BaSiGe (P2/c)

This crystal was derived from BaSi2 (P-3m1) by making a 2 + 2 superlattice of Si and Ge (11-20) planes.

Method
The geometry is from r2SCAN (VASP, 520 eV cutoff) under symmetry constraints. Single-point runs followed with LDA (Quantum ESPRESSO). Values from PBEsol (GPAW) follow a separate relaxation.

Computing times, on virtual CPUs of a shared Intel Xeon server
Method | k-points | One run
r2SCAN (VASP) | 7×5×4 | not given
PBEsol (GPAW) | 7×5×4 | 3 min on 2 CPUs
LDA (Quantum ESPRESSO) | 7×5×4 | not given
One run is the wall time to compute the 12-atom cell from scratch, at fixed geometry with those k-points, plus any analysis of its bands, orbitals and charges, which differs between methods.

Optical values are for the mean permittivity over polarisations, from direct transitions, broadened by 0.1 eV or more, and lack excitons, local fields and phonons. They have a k-mesh of their own (10×8×6), which can leave them a few per cent off. Free electrons have Gaussian fillings of 0.2 eV here, and an assumed damping of 0.1 eV. In tests on known metals, the reflectance of orange or red light was typically 5 points off, but up to 30 in coloured ones such as copper and gold. In tests on known crystals, the index and extinction at 193 nm were typically 0.1 off, and at times 0.6. The density of states is a broadened average over interpolated bands, and can be 20% or more from the value at the Fermi level itself.

Structure
data_BaSiGe
_symmetry_space_group_name_H-M 'P2/c'
_symmetry_Int_Tables_number 13
_cell_length_a 5.381
_cell_length_b 8.305
_cell_length_c 7.172
_cell_angle_alpha 90
_cell_angle_beta 90.13
_cell_angle_gamma 90
loop_
_atom_site_label
_atom_site_fract_x
_atom_site_fract_y
_atom_site_fract_z
Ge1 0.5846 0.129 0.5815
Si1 0.5673 0.3792 0.0853
Ba1 0 0.1287 0.25
Ba2 0 0.6208 0.25

Properties
Property | r2SCAN | PBEsol | LDA
Formation energy (eV/atom) | −0.505 | −0.478 | n/a
Volume per atom (Å³) | 26.71 | 26.00 | n/a
Reflectance at 589 nm (%) | 44.7 | 47.6 | n/a
Refractive index at 589 nm | 3.84 | 3.71 | n/a
Extinction coefficient at 193 nm | 2.22 | 2.10 | n/a
Bulk modulus (GPa) | n/a | 51 | n/a
Density of states within 0.4 eV of E_F (states/eV per atom) | 0.21 | 0.28 | 0.26
Shear modulus (GPa) | n/a | 34 | n/a
Debye temperature from elasticity (K) | n/a | 288 | n/a

It has no band gap in r2SCAN.

Stability
At 0 K, PBEsol finds no imaginary vibration at the zone centre.